Relaxed structures: SrRuO3

Biaxial strain was applied to SrRuO3 in the (100) plane. Positive strain is tensile. Indices refer to the conventional cell of the ordered crystal (C2/m). The atoms and the rest of the lattice relaxed, so that the only stress is the imposed one.

SrRuO3 (C2/m), -2% biaxial strain in the (100) plane, relaxed in PBE (VASP):
{"group": "C2/m", "cell": {"a": 9.82, "b": 5.499, "c": 7.751, "beta": 110.77}, "sites": [["O", "2b", 0, 0.5, 0], ["O", "4e", 0.25, 0.25, 0], ["O", "4i", 0.2151, 0.5, 0.6537], ["O", "8j", 0.0127, 0.2527, 0.3158], ["Ru", "2d", 0, 0.5, 0.5], ["Ru", "4i", 0.1201, 0.5, 0.848], ["Sr", "2a", 0, 0, 0], ["Sr", "4i", 0.2192, 0, 0.6582]]}

SrRuO3 (C2/m), -1% biaxial strain in the (100) plane, relaxed in PBE (VASP):
{"group": "C2/m", "cell": {"a": 9.762, "b": 5.555, "c": 7.829, "beta": 112.19}, "sites": [["O", "2b", 0, 0.5, 0], ["O", "4e", 0.25, 0.25, 0], ["O", "4i", 0.2171, 0.5, 0.6625], ["O", "8j", 0.0165, 0.2549, 0.3196], ["Ru", "2d", 0, 0.5, 0.5], ["Ru", "4i", 0.1186, 0.5, 0.8484], ["Sr", "2a", 0, 0, 0], ["Sr", "4i", 0.2186, 0, 0.6565]]}

SrRuO3 (C2/m), +1% biaxial strain in the (100) plane, relaxed in PBE (VASP):
{"group": "C2/m", "cell": {"a": 9.688, "b": 5.668, "c": 7.986, "beta": 115.52}, "sites": [["O", "2b", 0, 0.5, 0], ["O", "4e", 0.25, 0.25, 0], ["O", "4i", 0.2216, 0.5, 0.6832], ["O", "8j", 0.0266, 0.2606, 0.3294], ["Ru", "2d", 0, 0.5, 0.5], ["Ru", "4i", 0.115, 0.5, 0.8496], ["Sr", "2a", 0, 0, 0], ["Sr", "4i", 0.2185, 0, 0.6541]]}

SrRuO3 (C2/m), +2% biaxial strain in the (100) plane, relaxed in PBE (VASP):
{"group": "C2/m", "cell": {"a": 9.658, "b": 5.724, "c": 8.065, "beta": 116.74}, "sites": [["O", "2b", 0, 0.5, 0], ["O", "4e", 0.25, 0.25, 0], ["O", "4i", 0.2231, 0.5, 0.6905], ["O", "8j", 0.0302, 0.2634, 0.3334], ["Ru", "2d", 0, 0.5, 0.5], ["Ru", "4i", 0.1138, 0.5, 0.8498], ["Sr", "2a", 0, 0, 0], ["Sr", "4i", 0.2189, 0, 0.6541]]}

SrRuO3 (C2/m), +2% biaxial strain in the (100) plane, other dimensions held, relaxed in PBE (VASP):
{"group": "C2/m", "cell": {"a": 9.752, "b": 5.724, "c": 8.065, "beta": 114.34}, "sites": [["O", "2b", 0, 0.5, 0], ["O", "4e", 0.25, 0.25, 0], ["O", "4i", 0.2184, 0.5, 0.6781], ["O", "8j", 0.0222, 0.2635, 0.3262], ["Ru", "2d", 0, 0.5, 0.5], ["Ru", "4i", 0.1156, 0.5, 0.8481], ["Sr", "2a", 0, 0, 0], ["Sr", "4i", 0.2224, 0, 0.6673]]}
